Crystal record: HfVSe2Te2 (P-3m1)

HfVSe2Te2 was built from HfTiSe2Te2 (P-3m1; itself made from HfSe2 by substitution) by replacing Ti by V.

How was it computed?
Structure relaxed by rev-vdW-DF2 in the program VASP.

Computing times, on virtual CPUs of a shared AMD EPYC server
Method | k-points | One run
rev-vdW-DF2 (VASP) | 11×11×3 | not given
rMS-RPBEl (VASP) | 11×11×3 | not given
PBEsol+DMFT (w2dynamics) | 10×10×4 | 7.4 min on 8 CPUs
One run is the wall time to compute the 6-atom cell from scratch, at fixed geometry with those k-points, plus any analysis of its bands, orbitals and charges, which differs between methods. DMFT's k-points and times are for primitive cells, which can have fewer atoms, and one run covers its bands and all the iterations of its loop.

A machine-learned potential finds that this structure, once disturbed, distorts and gains at least 11 meV per atom. In a related crystal, the density of states at E_F still moved on a denser k-mesh. The density of states is a broadened average over interpolated bands, and can be 20% or more from the value at the Fermi level itself. The spins were started parallel, and another order may lie lower.

What does the calculation predict?
Formation energy (eV/atom): rev-vdW-DF2 gives −0.684
Spin moment per atom (μB): rev-vdW-DF2 gives 0.20
Volume per atom (Å³): rev-vdW-DF2 gives 24.31
Density of states at E_F (states/eV per atom): rev-vdW-DF2 gives 0.61

It has no band gap in rev-vdW-DF2, and the states at the Fermi level are mainly V d. The hybrid HSE06+D3(BJ) in the program VASP has no result, as it failed a test of convergence. Dynamical mean-field theory (PBEsol+DMFT in w2dynamics; U = 4.9 eV and J = 0.64 eV on V d; a static U of 3 eV on Se p and 2 eV on Te p) describes the paramagnet at 600 K. Such results depend on U and J, and some true Mott insulators stay metals. The paramagnet is a metal whose quasiparticles are damped, so its mass enhancement is rough. It has a mass enhancement of 2.4 and unscreened d moments of up to 1.5 μB.

Where are the atoms?
The crystal is trigonal (P-3m1). Its primitive cell in extended XYZ format, in Å:
6
Lattice="3.6742 0 0 -1.8371 3.182 0 0 0 12.4781" pbc="T T T"
V 0 0 0
Se 0 2.121 1.421
Se 1.837 1.061 11.057
Te 1.837 1.061 4.333
Te 0 2.121 8.145
Hf 0 0 6.239